Relaxed structures: Be2Cr

Films of Be2Cr with (10-10) faces were cut to different thicknesses. Each has the bulk's composition, and bare surfaces. The in-plane lattice was held at the bulk's, and all atoms relaxed.

The (10-10) surface of Be2Cr (P63/mmc), 3.6 Å film, relaxed in PBE (Quantum ESPRESSO) (doubtful):
12
Lattice="4.204 0 0 0 6.8928 0 0 0 15.4778" pbc="T T F"
Be 2.102 1.723 6.56
Cr 0 0.418 6.797
Cr 0 3.028 6.797
Be 1.01 5.17 7.006
Be 3.194 5.17 7.006
Be 2.102 0 7.739
Be 2.102 3.446 7.739
Be 1.01 1.723 8.472
Be 3.194 1.723 8.472
Cr 0 3.864 8.681
Cr 0 6.475 8.681
Be 2.102 5.17 8.918

The (10-10) surface of Be2Cr (P63/mmc), 7.3 Å film, relaxed in PBE (Quantum ESPRESSO) (doubtful):
24
Lattice="4.204 0 0 0 6.8928 0 0 0 19.1178" pbc="T T F"
Be 2.102 1.723 6.489
Cr 0 0.542 6.722
Cr 0 2.905 6.722
Be 1.005 5.17 7.051
Be 3.199 5.17 7.051
Be 2.102 3.45 7.728
Be 2.102 6.889 7.728
Be 1.042 1.723 8.446
Be 3.162 1.723 8.446
Cr 0 3.855 8.886
Be 2.102 5.17 8.895
Cr 0 6.484 8.886
Cr 2.102 0.409 10.232
Be 0 1.723 10.222
Cr 2.102 3.038 10.232
Be 1.06 5.17 10.672
Be 3.144 5.17 10.672
Be 0 0.004 11.39
Be 0 3.443 11.39
Be 1.097 1.723 12.067
Be 3.107 1.723 12.067
Cr 2.102 3.988 12.396
Cr 2.102 6.351 12.396
Be 0 5.17 12.629

The (10-10) surface of Be2Cr (P63/mmc), 10.9 Å film, relaxed in PBE (Quantum ESPRESSO) (doubtful):
36
Lattice="4.204 0 0 0 6.8928 0 0 0 22.7578" pbc="T T F"
Be 2.102 1.723 6.475
Cr 0 0.535 6.718
Cr 0 2.912 6.718
Be 1.005 5.17 7.07
Be 3.199 5.17 7.07
Be 2.102 3.457 7.727
Be 2.102 6.882 7.727
Be 1.042 1.723 8.423
Be 3.162 1.723 8.423
Cr 0 3.842 8.902
Be 2.102 5.17 8.938
Cr 0 6.497 8.902
Cr 2.102 0.44 10.195
Be 0 1.723 10.186
Cr 2.102 3.006 10.195
Be 1.072 5.17 10.728
Be 3.132 5.17 10.728
Be 0 0 11.379
Be 0 3.446 11.379
Be 1.072 1.723 12.03
Be 3.132 1.723 12.03
Cr 2.102 3.887 12.563
Be 0 5.17 12.572
Cr 2.102 6.452 12.563
Be 2.102 1.723 13.82
Cr 0 0.396 13.856
Cr 0 3.051 13.856
Be 1.042 5.17 14.334
Be 3.162 5.17 14.334
Be 2.102 0.01 15.031
Be 2.102 3.436 15.031
Be 1.005 1.723 15.688
Be 3.199 1.723 15.688
Cr 0 3.981 16.04
Cr 0 6.358 16.04
Be 2.102 5.17 16.283
